Sc2ZnGeO6 (R3)

The starting structure is that of BiFeO3 (R3c), with Fe replaced by Sc and Bi replaced by equal parts of Zn and Ge in one ordered arrangement.

We optimised the atoms and lattice with plane-wave PBE, keeping the symmetry. For comparison we relaxed it with the machine-learned potential SevenNet-l3i5 and r2SCAN.

Computing times, on virtual CPUs of a shared Intel Xeon (Granite Rapids) server
Method | k-points | One run
PBE | 6×6×6 | 65 s on 1 CPU
r2SCAN | 6×6×6 | 39 s on 1 CPU
r2SCAN0 | 3×3×3 | 1.7 min on 1 CPU
SevenNet-l3i5 | n/a | under 1 s on 1 CPU
One run is the wall time to compute the 10-atom cell from scratch, at fixed geometry with those k-points, plus any analysis of its bands, orbitals and charges, which differs between methods.

The crystal is trigonal (R3). Its primitive cell in extended XYZ format, in Å:
10
Lattice="2.6227 1.5142 4.8486 -2.6227 1.5142 4.8486 0 -3.0285 4.8486" pbc="T T T"
O -1.918 0.182 6.53
O 1.117 1.57 6.53
O 0.801 -1.752 6.53
O -0.811 1.58 9.161
O 1.774 -0.087 9.161
O -0.963 -1.493 9.161
Sc 0 0 3.276
Sc 0 0 10.329
Zn 0 0 6.687
Ge 0 0 0.327

Sc has 6 O at 2.09 to 2.19 Å; Zn has 3 O at 1.93 Å; Ge has 6 O at 1.87 to 2.03 Å.

Property | Method and value
Formation energy (eV/atom) | PBE gives −2.496, SevenNet-l3i5 gives −2.517, r2SCAN gives −2.769
Bulk modulus (GPa) | PBE gives 109, SevenNet-l3i5 gives 115, r2SCAN gives 154
Shear modulus (GPa) | PBE gives 66, SevenNet-l3i5 gives 66, r2SCAN gives 71

At 0 K, PBE finds no imaginary vibration at the zone centre.